Relaxed structures: Ta2WMo

One point defect at a time was put into Ta2WMo: Mo vacancy; W vacancy. The perfect cell has 32 atoms. Its lattice was held, and the atoms relaxed.

Ta2WMo (F-43m), relaxed in MS1 (VASP):
{"group": "F-43m", "cell": {"a": 6.407}, "sites": [["Mo", "4c", 0.25, 0.25, 0.25], ["Ta", "4a", 0, 0, 0], ["Ta", "4d", 0.25, 0.25, 0.75], ["W", "4b", 0, 0, 0.5]]}

A neutral Mo vacancy in Ta2WMo (F-43m), 32-atom cell, relaxed in r2SCAN (our DFT code):
{"group": "F-43m", "cell": {"a": 12.882}, "sites": [["Mo", "4b", 0, 0, 0.5], ["Mo", "24g", 0.0013, 0.25, 0.25], ["Ta", "4c", 0.25, 0.25, 0.25], ["Ta", "4d", 0.25, 0.25, 0.75], ["Ta", "16e", 0.1203, 0.1203, 0.1203], ["Ta", "16e", 0.1255, 0.1255, 0.6255], ["Ta", "24f", 0, 0, 0.2512], ["W", "16e", 0.125, 0.125, 0.875], ["W", "16e", 0.1261, 0.1261, 0.3739]]}

A neutral Mo vacancy in Ta2WMo (F-43m), 32-atom cell, relaxed in PBEsol (our DFT code):
{"group": "F-43m", "cell": {"a": 12.805}, "sites": [["Mo", "4b", 0, 0, 0.5], ["Mo", "24g", 0.0011, 0.25, 0.25], ["Ta", "4c", 0.25, 0.25, 0.25], ["Ta", "4d", 0.25, 0.25, 0.75], ["Ta", "16e", 0.1206, 0.1206, 0.1206], ["Ta", "16e", 0.1255, 0.1255, 0.6255], ["Ta", "24f", 0, 0, 0.251], ["W", "16e", 0.1249, 0.1249, 0.8751], ["W", "16e", 0.1261, 0.1261, 0.3739]]}

A neutral Mo vacancy in Ta2WMo (F-43m), 32-atom cell, relaxed in MS1 (VASP):
{"group": "F-43m", "cell": {"a": 12.814}, "sites": [["Mo", "4b", 0, 0, 0.5], ["Mo", "24g", 0.0011, 0.25, 0.25], ["Ta", "4c", 0.25, 0.25, 0.25], ["Ta", "4d", 0.25, 0.25, 0.75], ["Ta", "16e", 0.1206, 0.1206, 0.1206], ["Ta", "16e", 0.1254, 0.1254, 0.6254], ["Ta", "24f", 0, 0, 0.2508], ["W", "16e", 0.1252, 0.1252, 0.8748], ["W", "16e", 0.1261, 0.1261, 0.3739]]}

A neutral W vacancy in Ta2WMo (F-43m), 32-atom cell, relaxed in r2SCAN (our DFT code):
{"group": "F-43m", "cell": {"a": 12.882}, "sites": [["Mo", "16e", 0.1237, 0.1237, 0.3763], ["Mo", "16e", 0.1249, 0.1249, 0.8751], ["Ta", "4a", 0, 0, 0], ["Ta", "4b", 0, 0, 0.5], ["Ta", "16e", 0.1244, 0.1244, 0.1244], ["Ta", "16e", 0.13, 0.13, 0.63], ["Ta", "24g", 0.0021, 0.25, 0.25], ["W", "4c", 0.25, 0.25, 0.25], ["W", "24f", 0, 0, 0.2518]]}

A neutral W vacancy in Ta2WMo (F-43m), 32-atom cell, relaxed in PBEsol (our DFT code):
{"group": "F-43m", "cell": {"a": 12.805}, "sites": [["Mo", "16e", 0.1237, 0.1237, 0.3763], ["Mo", "16e", 0.1249, 0.1249, 0.8751], ["Ta", "4a", 0, 0, 0], ["Ta", "4b", 0, 0, 0.5], ["Ta", "16e", 0.1245, 0.1245, 0.1245], ["Ta", "16e", 0.1297, 0.1297, 0.6297], ["Ta", "24g", 0.0018, 0.25, 0.25], ["W", "4c", 0.25, 0.25, 0.25], ["W", "24f", 0, 0, 0.2515]]}

A neutral W vacancy in Ta2WMo (F-43m), 32-atom cell, relaxed in MS1 (VASP):
{"group": "F-43m", "cell": {"a": 12.814}, "sites": [["Mo", "16e", 0.1237, 0.1237, 0.3763], ["Mo", "16e", 0.1249, 0.1249, 0.8751], ["Ta", "4a", 0, 0, 0], ["Ta", "4b", 0, 0, 0.5], ["Ta", "16e", 0.1245, 0.1245, 0.1245], ["Ta", "16e", 0.1297, 0.1297, 0.6297], ["Ta", "24g", 0.0018, 0.25, 0.25], ["W", "4c", 0.25, 0.25, 0.25], ["W", "24f", 0, 0, 0.2516]]}
